Computed properties of P4I3Br (Cm)

P4I3Br was modelled from Bi4I3Br (Cm; itself made from BiI by substitution) by replacing Bi by P.

How was it computed?
Structure relaxed by PBE+D3(BJ) in the program VASP. Also run on that structure: the hybrid HSE06@PBE (GPAW), r2SCAN (VASP) and LDA (GPAW).

Computing times, on virtual CPUs of a shared server
Method | k-points | One run
PBE+D3(BJ) (VASP) | 7×7×3 | not given
LDA (GPAW) | 7×7×3 | 3 min on 2 CPUs
r2SCAN (VASP) | 7×7×3 | not given
HSE06@PBE (GPAW) | 4×4×2 | 3.6 min on 2 CPUs
One run is the wall time to compute the 8-atom cell from scratch, at fixed geometry with those k-points, plus any analysis of its bands, orbitals and charges, which differs between methods.

Spin-orbit coupling is left out of the properties listed below, though the crystal holds I. The formation energy's elemental references include the Br2 molecule, the I2 molecule and orthorhombic P. In PBE+D3(BJ), the valence edge lies off the points of symmetry and was only roughly located, which at times puts the hole mass 10% or more off.

Where are the atoms?
The crystal is monoclinic (Cm). Its primitive cell in POSCAR format:
P4I3Br
1.0
-6.9034 -1.8357 -0.3395
-6.9034 1.8357 -0.3395
2.2879 0 -8.6615
Br I P
1 3 4
Direct
0.1496 0.1496 0.6428
0.4336 0.4336 0.7806
0.5632 0.5632 0.2194
0.8608 0.8608 0.3646
0.1965 0.1965 0.0085
0.7845 0.7845 0.7282
0.2128 0.2128 0.268
0.799 0.799 0.9878

What does the calculation predict?
Property | Method and value
Band gap (eV) | PBE+D3(BJ) gives 0.69, HSE06@PBE gives 1.24, r2SCAN gives 0.83, LDA gives 0.60
Formation energy (eV/atom) | PBE+D3(BJ) gives −0.168
Volume per atom (Å³) | PBE+D3(BJ) gives 27.80
Harmonic-mean electron mass (m_e) | PBE+D3(BJ) gives 0.273, LDA gives 0.250
Harmonic-mean hole mass (m_e) | PBE+D3(BJ) gives 0.64, LDA gives 0.60

In PBE+D3(BJ) the gap is nearly direct; the valence edge is mainly I p and P p; the conduction edge is mainly P p and I p.